Mg2SiGeSe6 (R3)

This crystal was built from MgGeO3 (R-3) by replacing 50% of the Ge by Sn in an ordered pattern, then replacing O by Se, then replacing Sn by Si.

Method
Structure relaxed by r2SCAN in our DFT code. Relaxed separately: the hybrid HSE06 (our DFT code), PBEsol (our DFT code) and the machine-learned potential PET-OMAD-S.

Computing times, on virtual CPUs of a shared Intel Xeon server
Method | k-points | One run
r2SCAN (our DFT code) | 6×6×6 | 3.2 min on 1 CPU
PBEsol (our DFT code) | 6×6×6 | 2.4 min on 1 CPU
LAK (VASP) | 6×6×6 | not given
rMS-RPBEl (VASP) | 6×6×6 | not given
HSE06 (our DFT code) | 6×6×6 | 4.6 min on 8 CPUs
HSE12s (our DFT code) | 6×6×6 | 2.8 min on 8 CPUs
PET-OMAD-S | n/a | under 1 s on 1 CPU
One run is the wall time to compute the 10-atom cell from scratch, at fixed geometry with those k-points, plus any analysis of its bands, orbitals and charges, which differs between methods.

Structure
data_Mg2SiGeSe6
_symmetry_space_group_name_H-M 'R3'
_symmetry_Int_Tables_number 146
_cell_length_a 6.485
_cell_length_b 6.485
_cell_length_c 18.034
_cell_angle_alpha 90
_cell_angle_beta 90
_cell_angle_gamma 120
loop_
_atom_site_label
_atom_site_fract_x
_atom_site_fract_y
_atom_site_fract_z
Se1 0.0161 0.3048 0.2543
Se2 0.6339 0.0077 0.0803
Mg1 0 0 0.1413
Mg2 0 0 0.8556
Si1 0 0 0.3408
Ge1 0 0 0.6584

Mg has 6 Se at 2.64 to 2.81 Å; Si has 6 Se at 2.47 to 2.48 Å; Ge has 6 Se at 2.56 to 2.57 Å.

Stability
At 0 K, r2SCAN finds no imaginary vibration at the zone centre.

Properties
Property | r2SCAN | HSE06 | PBEsol | PET-OMAD-S
Band gap (eV) | 0.63 | 1.07 | 0.27 | n/a
Formation energy (eV/atom) | −0.648 | −0.621 | −0.578 | −0.568
Volume per atom (Å³) | 21.89 | 21.69 | 21.59 | 21.54
Bulk modulus (GPa) | n/a | n/a | 64 | 61
Harmonic-mean electron mass (m_e) | 0.358 | n/a | n/a | n/a
Harmonic-mean hole mass (m_e) | 0.52 | 0.47 | n/a | n/a

In r2SCAN the gap is indirect; the valence edge is mainly Se p; the conduction edge is mainly Se p and Ge s.